Zr2Ti2Ag (Cmmm)

This crystal was modelled from Zr4Ag (I4/mmm) by making a 1 + 1 superlattice of Zr and Ti (110) planes ({100} on the underlying cubic axes).

How was it computed?
Our DFT code relaxed the cell in r2SCAN, with our DFT code's soft PAW datasets, plane waves to 500 eV, Gaussian smearing of 0.1 eV. A copy was also relaxed with the hybrid HSE06 (our DFT code) and PBEsol (our DFT code).

Computing times, on virtual CPUs of a shared AMD EPYC server
Method | k-points | One run
r2SCAN (our DFT code) | 8×8×8 | 76 s on 2 CPUs
r2SCAN (VASP) | 8×8×8 | not given
PBEsol (our DFT code) | 8×8×8 | 98 s on 1 CPU
MVS (VASP) | 8×8×8 | not given
r2SCAN+D3(BJ) (our DFT code) | 8×8×8 | 57 s on 2 CPUs
HSE06 (our DFT code) | 8×8×8 | 67 s on 16 CPUs
HSEsol (our DFT code) | 8×8×8 | 92 s on 16 CPUs
One run is the wall time to compute the 10-atom cell from scratch, at fixed geometry with those k-points, plus any analysis of its bands, orbitals and charges, which differs between methods.

HSE06 tends to make a metal's bands too wide and its moments too large, so a GGA is often nearer to measurement. The density of states is a broadened average over interpolated bands, and can be 20% or more from the value at the Fermi level itself.

Where are the atoms?
The crystal is orthorhombic (Cmmm). Its primitive cell in JSON:
{"lattice_angstrom": [[-4.3339, 0.0, 0.0], [0.0, 0.0, -4.2717], [2.167, -10.5735, 0.0]], "species": ["Ti", "Ti", "Ti", "Ti", "Zr", "Zr", "Zr", "Zr", "Ag", "Ag"], "fractional": [[0.8041, 0.0, 0.6082], [0.1959, 0.0, 0.3918], [0.5988, 0.0, 0.1975], [0.4012, 0.0, 0.8025], [0.3007, 0.5, 0.6013], [0.6993, 0.5, 0.3987], [0.0968, 0.5, 0.1935], [0.9032, 0.5, 0.8065], [0.0, 0.0, 0.0], [0.5, 0.5, 0.0]]}

What does the calculation predict?
Property | Method and value
Formation energy (eV/atom) | r2SCAN gives 0.022, HSE06 gives 0.051, PBEsol gives −0.010
Volume per atom (Å³) | r2SCAN gives 19.58, HSE06 gives 19.74, PBEsol gives 18.84
Density of states within 0.4 eV of E_F (states/eV per atom) | r2SCAN gives 1.07, HSE06 gives 0.80, PBEsol gives 1.10

It has no band gap in r2SCAN, and the states at the Fermi level are mainly Ti d and Zr d. It has none in HSE06 or HSEsol either.

What is known of its stability?
At 0 K, the machine-learned potential MACE-MPA-0 finds no imaginary vibration in a supercell of 40 atoms. In r2SCAN it is unstable against its elements.